Relaxed structures: Pb4SSe2Te

The Se and Te atoms of Pb4SSe2Te were arranged in different patterns on the sites that they share. All patterns used one cell of 16 atoms with 6 of these sites, and the atoms and the lattice relaxed.

Pb4SSe2Te (R3m), R3m order with 20% unlike pairs, relaxed in HSE06:
{"group": "R3m", "cell": {"a": 4.387, "c": 42.987}, "sites": [["Pb", "3a", 0, 0, 0.2489], ["Pb", "3a", 0, 0, 0.5061], ["Pb", "3a", 0, 0, 0.7467], ["Pb", "3a", 0, 0, 0.9979], ["S", "3a", 0, 0, 0.8775], ["Se", "3a", 0, 0, 0.3727], ["Se", "3a", 0, 0, 0.6237], ["Te", "3a", 0, 0, 0.1265]]}

Pb4SSe2Te (R3m), R3m order with 20% unlike pairs, relaxed in PBEsol:
{"group": "R3m", "cell": {"a": 4.338, "c": 42.481}, "sites": [["Pb", "3a", 0, 0, 0.2488], ["Pb", "3a", 0, 0, 0.5064], ["Pb", "3a", 0, 0, 0.7467], ["Pb", "3a", 0, 0, 0.9979], ["S", "3a", 0, 0, 0.8775], ["Se", "3a", 0, 0, 0.3726], ["Se", "3a", 0, 0, 0.6235], ["Te", "3a", 0, 0, 0.1266]]}

Pb4SSe2Te (R3m), R3m order with 20% unlike pairs, relaxed in r2SCAN:
{"group": "R3m", "cell": {"a": 4.396, "c": 43.011}, "sites": [["Pb", "3a", 0, 0, 0.2489], ["Pb", "3a", 0, 0, 0.5062], ["Pb", "3a", 0, 0, 0.7467], ["Pb", "3a", 0, 0, 0.9979], ["S", "3a", 0, 0, 0.8776], ["Se", "3a", 0, 0, 0.3726], ["Se", "3a", 0, 0, 0.6236], ["Te", "3a", 0, 0, 0.1266]]}

Pb4SSe2Te (R-3m), R3m order with 40% unlike pairs, relaxed in HSE06:
{"group": "R-3m", "cell": {"a": 4.386, "c": 43.001}, "sites": [["Pb", "6c", 0, 0, 0.1285], ["Pb", "6c", 0, 0, 0.3796], ["S", "3b", 0, 0, 0.5], ["Se", "6c", 0, 0, 0.2462], ["Te", "3a", 0, 0, 0]]}

Pb4SSe2Te (started in R-3m), R3m order with 40% unlike pairs, relaxed in PBEsol:
{"group": "R3m", "cell": {"a": 4.338, "c": 42.488}, "sites": [["Pb", "3a", 0, 0, 0.2463], ["Pb", "3a", 0, 0, 0.5037], ["Pb", "3a", 0, 0, 0.7549], ["Pb", "3a", 0, 0, 0.9952], ["S", "3a", 0, 0, 0.875], ["Se", "3a", 0, 0, 0.129], ["Se", "3a", 0, 0, 0.621], ["Te", "3a", 0, 0, 0.375]]}

Pb4SSe2Te (started in R-3m), R3m order with 40% unlike pairs, relaxed in r2SCAN:
{"group": "R3m", "cell": {"a": 4.395, "c": 43.02}, "sites": [["Pb", "3a", 0, 0, 0.2465], ["Pb", "3a", 0, 0, 0.5036], ["Pb", "3a", 0, 0, 0.7548], ["Pb", "3a", 0, 0, 0.9953], ["S", "3a", 0, 0, 0.875], ["Se", "3a", 0, 0, 0.1289], ["Se", "3a", 0, 0, 0.621], ["Te", "3a", 0, 0, 0.375]]}

Pb4SSe2Te (R3m), R3m order with 30% unlike pairs, relaxed in HSE06:
{"group": "R3m", "cell": {"a": 4.386, "c": 86.002}, "sites": [["Pb", "3a", 0, 0, 0.1238], ["Pb", "3a", 0, 0, 0.2525], ["Pb", "3a", 0, 0, 0.3779], ["Pb", "3a", 0, 0, 0.4984], ["Pb", "3a", 0, 0, 0.6238], ["Pb", "3a", 0, 0, 0.7523], ["Pb", "3a", 0, 0, 0.8728], ["Pb", "3a", 0, 0, 0.9982], ["S", "3a", 0, 0, 0.4381], ["S", "3a", 0, 0, 0.9381], ["Se", "3a", 0, 0, 0.065], ["Se", "3a", 0, 0, 0.1858], ["Se", "3a", 0, 0, 0.3112], ["Se", "3a", 0, 0, 0.8112], ["Te", "3a", 0, 0, 0.5627], ["Te", "3a", 0, 0, 0.6881]]}

Pb4SSe2Te (R3m), R3m order with 30% unlike pairs, relaxed in PBEsol:
{"group": "R3m", "cell": {"a": 4.339, "c": 84.967}, "sites": [["Pb", "3a", 0, 0, 0.0018], ["Pb", "3a", 0, 0, 0.1273], ["Pb", "3a", 0, 0, 0.2476], ["Pb", "3a", 0, 0, 0.3762], ["Pb", "3a", 0, 0, 0.5017], ["Pb", "3a", 0, 0, 0.622], ["Pb", "3a", 0, 0, 0.7474], ["Pb", "3a", 0, 0, 0.8762], ["S", "3a", 0, 0, 0.0618], ["S", "3a", 0, 0, 0.5619], ["Se", "3a", 0, 0, 0.1888], ["Se", "3a", 0, 0, 0.6889], ["Se", "3a", 0, 0, 0.8143], ["Se", "3a", 0, 0, 0.9349], ["Te", "3a", 0, 0, 0.3119], ["Te", "3a", 0, 0, 0.4373]]}

Pb4SSe2Te (R3m), R3m order with 30% unlike pairs, relaxed in r2SCAN:
{"group": "R3m", "cell": {"a": 4.395, "c": 86.037}, "sites": [["Pb", "3a", 0, 0, 0.1238], ["Pb", "3a", 0, 0, 0.2525], ["Pb", "3a", 0, 0, 0.3779], ["Pb", "3a", 0, 0, 0.4983], ["Pb", "3a", 0, 0, 0.6238], ["Pb", "3a", 0, 0, 0.7524], ["Pb", "3a", 0, 0, 0.8727], ["Pb", "3a", 0, 0, 0.9982], ["S", "3a", 0, 0, 0.4381], ["S", "3a", 0, 0, 0.9382], ["Se", "3a", 0, 0, 0.0651], ["Se", "3a", 0, 0, 0.1857], ["Se", "3a", 0, 0, 0.3112], ["Se", "3a", 0, 0, 0.8112], ["Te", "3a", 0, 0, 0.5627], ["Te", "3a", 0, 0, 0.6881]]}

Pb4SSe2Te (R3m), R3m order with 10% unlike pairs, relaxed in HSE06:
{"group": "R3m", "cell": {"a": 4.387, "c": 85.999}, "sites": [["Pb", "3a", 0, 0, 0.1251], ["Pb", "3a", 0, 0, 0.2488], ["Pb", "3a", 0, 0, 0.3792], ["Pb", "3a", 0, 0, 0.4997], ["Pb", "3a", 0, 0, 0.6201], ["Pb", "3a", 0, 0, 0.7535], ["Pb", "3a", 0, 0, 0.8742], ["Pb", "3a", 0, 0, 0.9997], ["S", "3a", 0, 0, 0.4392], ["S", "3a", 0, 0, 0.9345], ["Se", "3a", 0, 0, 0.0661], ["Se", "3a", 0, 0, 0.1869], ["Se", "3a", 0, 0, 0.5615], ["Se", "3a", 0, 0, 0.8123], ["Te", "3a", 0, 0, 0.3099], ["Te", "3a", 0, 0, 0.6893]]}

Pb4SSe2Te (R3m), R3m order with 10% unlike pairs, relaxed in PBEsol:
{"group": "R3m", "cell": {"a": 4.338, "c": 84.966}, "sites": [["Pb", "3a", 0, 0, 0.0004], ["Pb", "3a", 0, 0, 0.1258], ["Pb", "3a", 0, 0, 0.2463], ["Pb", "3a", 0, 0, 0.3801], ["Pb", "3a", 0, 0, 0.5004], ["Pb", "3a", 0, 0, 0.6207], ["Pb", "3a", 0, 0, 0.7513], ["Pb", "3a", 0, 0, 0.875], ["S", "3a", 0, 0, 0.0655], ["S", "3a", 0, 0, 0.5607], ["Se", "3a", 0, 0, 0.1877], ["Se", "3a", 0, 0, 0.4385], ["Se", "3a", 0, 0, 0.8131], ["Se", "3a", 0, 0, 0.9337], ["Te", "3a", 0, 0, 0.3106], ["Te", "3a", 0, 0, 0.6902]]}

Pb4SSe2Te (R3m), R3m order with 10% unlike pairs, relaxed in r2SCAN:
{"group": "R3m", "cell": {"a": 4.395, "c": 86.047}, "sites": [["Pb", "3a", 0, 0, 0.0004], ["Pb", "3a", 0, 0, 0.1258], ["Pb", "3a", 0, 0, 0.2463], ["Pb", "3a", 0, 0, 0.38], ["Pb", "3a", 0, 0, 0.5003], ["Pb", "3a", 0, 0, 0.6207], ["Pb", "3a", 0, 0, 0.7513], ["Pb", "3a", 0, 0, 0.8749], ["S", "3a", 0, 0, 0.0656], ["S", "3a", 0, 0, 0.5607], ["Se", "3a", 0, 0, 0.1877], ["Se", "3a", 0, 0, 0.4386], ["Se", "3a", 0, 0, 0.8131], ["Se", "3a", 0, 0, 0.9337], ["Te", "3a", 0, 0, 0.3106], ["Te", "3a", 0, 0, 0.6902]]}
